Relaxed structures: MgCu2SiSSe3

Films of MgCu2SiSSe3 with (010) faces were cut to different thicknesses. Each has the bulk's composition, and bare surfaces. Indices refer to the conventional cell of the ordered crystal (Cm). On the tetragonal axes of the simpler crystal in which S and Se aren't told apart, (010) is of the type {110}. The in-plane lattice was held at the bulk's, and all atoms relaxed.

The (010) surface of MgCu2SiSSe3 (Cm), 4.0 Å film, relaxed in HSE06 (VASP):
8
Lattice="6.7267 -0.0529 0 -1.9436 6.3787 0 0 0 16.7351" pbc="T T F"
Se 2.218 4.996 6.497
Cu 2.937 2.876 7.126
Se 1.169 0.361 8.368
S 4.273 1.6 8.368
Mg 4.067 5.099 8.368
Si 1.34 6.036 8.368
Cu 2.937 2.876 9.609
Se 2.218 4.996 10.238

The (010) surface of MgCu2SiSSe3 (Cm), 4.0 Å film, relaxed in PBEsol (VASP):
8
Lattice="6.6407 0.0005 0 -1.8686 6.3088 0 0 0 16.7351" pbc="T T F"
Se 2.2 4.933 6.473
Cu 2.963 2.887 7.164
Se 1.114 0.461 8.368
S 4.27 1.6 8.368
Mg 4.067 5.077 8.368
Si 1.341 5.98 8.368
Cu 2.963 2.887 9.571
Se 2.2 4.933 10.262

The (010) surface of MgCu2SiSSe3 (Cm), 4.0 Å film, relaxed in r2SCAN (VASP):
8
Lattice="6.6871 -0.0328 0 -1.9133 6.3471 0 0 0 16.7351" pbc="T T F"
Se 2.199 4.965 6.482
Cu 2.955 2.898 7.157
Se 1.139 0.383 8.368
S 4.27 1.608 8.368
Mg 4.067 5.057 8.368
Si 1.337 6.012 8.368
Cu 2.955 2.898 9.578
Se 2.199 4.965 10.253

The (010) surface of MgCu2SiSSe3 (Cm), 7.9 Å film, relaxed in HSE06 (VASP):
16
Lattice="6.7267 -0.0529 0 -1.9436 6.3787 0 0 0 20.6913" pbc="T T F"
Se 2.363 5.678 6.243
Cu 2.704 3.606 7.098
Se -0.852 5.792 8.132
Si 1.398 6.231 8.146
S 3.365 2.055 8.454
Mg 5.328 3.42 8.975
Se 2.471 5.448 10.049
Cu 4.831 6.151 10.293
Cu 2.439 2.988 10.398
Se 0.08 2.285 10.642
Mg 2.937 0.257 11.717
S -0.971 5.271 12.237
Si 5.733 3.015 12.545
Se 3.484 2.576 12.559
Cu 0.312 0.443 13.593
Se -0.028 2.515 14.448

The (010) surface of MgCu2SiSSe3 (Cm), 7.9 Å film, relaxed in PBEsol (VASP):
16
Lattice="6.6407 0.0005 0 -1.8686 6.3088 0 0 0 20.6913" pbc="T T F"
Se 2.473 5.614 6.28
Cu 2.705 3.621 7.272
Se -0.828 5.774 8.08
Si 1.443 6.133 8.176
S 3.327 2.036 8.545
Mg 5.172 3.542 9.085
Se 2.513 5.383 10.113
Cu -1.809 6.12 10.251
Cu 2.446 2.966 10.44
Se 0.127 2.229 10.579
Mg 2.786 0.387 11.607
S -0.928 5.19 12.147
Si 5.698 2.979 12.516
Se 3.426 2.62 12.611
Cu 0.319 0.466 13.42
Se 0.087 2.46 14.411

The (010) surface of MgCu2SiSSe3 (Cm), 7.9 Å film, relaxed in r2SCAN (VASP):
16
Lattice="6.6871 -0.0328 0 -1.9133 6.3471 0 0 0 20.6913" pbc="T T F"
Se 2.379 5.638 6.246
Cu 2.69 3.607 7.157
Se -0.848 5.79 8.132
Si 1.413 6.191 8.156
S 3.353 2.057 8.469
Mg 5.273 3.459 9
Se 2.491 5.422 10.078
Cu -1.843 6.158 10.304
Cu 2.457 2.968 10.387
Se 0.104 2.265 10.614
Mg 2.886 0.302 11.691
S -0.947 5.247 12.223
Si 5.713 3.001 12.535
Se 3.452 2.6 12.559
Cu 0.303 0.449 13.534
Se -0.008 2.481 14.445

The (010) surface of MgCu2SiSSe3 (Cm), 11.9 Å film, relaxed in HSE06 (VASP):
24
Lattice="6.7267 -0.0529 0 -1.9436 6.3787 0 0 0 24.6474" pbc="T T F"
Se 2.358 5.739 6.306
Cu 2.665 3.641 7.073
Se -0.872 5.859 8.143
Si 1.375 6.284 8.207
S 3.376 2.104 8.4
Mg 5.339 3.454 8.855
Se 2.444 5.545 10.129
Cu 2.406 3.129 10.225
Cu 4.837 6.13 10.319
Se 0.103 2.314 10.513
Se 3.549 2.507 12.324
Si -0.969 3.178 12.324
S -1.016 5.338 12.324
Mg 1.298 6.286 12.324
Se 0.103 2.314 14.135
Cu 4.837 6.13 14.328
Cu 2.406 3.129 14.422
Se 2.444 5.545 14.518
Mg 5.339 3.454 15.793
S 3.376 2.104 16.247
Si 1.375 6.284 16.44
Se -0.872 5.859 16.504
Cu 2.665 3.641 17.575
Se 2.358 5.739 18.341

The (010) surface of MgCu2SiSSe3 (Cm), 11.9 Å film, relaxed in PBEsol (VASP):
24
Lattice="6.6407 0.0005 0 -1.8686 6.3088 0 0 0 24.6474" pbc="T T F"
Se 2.413 5.659 6.323
Cu 2.641 3.654 7.261
Se -0.864 5.851 8.15
Si 1.406 6.186 8.23
S 3.366 2.075 8.461
Mg 5.188 3.563 8.996
Cu 2.42 3.112 10.222
Se 2.507 5.487 10.171
Cu -1.786 6.127 10.343
Se 0.168 2.273 10.489
Se 3.504 2.531 12.324
Si -0.901 3.131 12.324
S -0.996 5.317 12.324
Mg 1.306 6.255 12.324
Se 0.168 2.273 14.158
Cu -1.786 6.127 14.305
Cu 2.42 3.112 14.425
Se 2.507 5.487 14.476
Mg 5.188 3.563 15.651
S 3.366 2.075 16.186
Si 1.406 6.186 16.417
Se -0.864 5.851 16.498
Cu 2.641 3.654 17.386
Se 2.413 5.659 18.324

The (010) surface of MgCu2SiSSe3 (Cm), 11.9 Å film, relaxed in r2SCAN (VASP):
24
Lattice="6.6871 -0.0328 0 -1.9133 6.3471 0 0 0 24.6474" pbc="T T F"
Se 2.362 5.695 6.311
Cu 2.655 3.649 7.162
Se -0.875 5.852 8.156
Si 1.382 6.247 8.219
S 3.368 2.102 8.43
Mg 5.301 3.477 8.883
Cu 2.413 3.128 10.222
Se 2.463 5.521 10.153
Cu -1.846 6.144 10.335
Se 0.134 2.292 10.505
Se 3.518 2.515 12.324
Si -0.946 3.159 12.324
S -1.012 5.333 12.324
Mg 1.293 6.276 12.324
Se 0.134 2.292 14.142
Cu -1.846 6.144 14.313
Cu 2.413 3.128 14.425
Se 2.463 5.521 14.494
Mg 5.301 3.477 15.765
S 3.368 2.102 16.217
Si 1.382 6.247 16.429
Se -0.875 5.852 16.491
Cu 2.655 3.649 17.485
Se 2.362 5.695 18.337
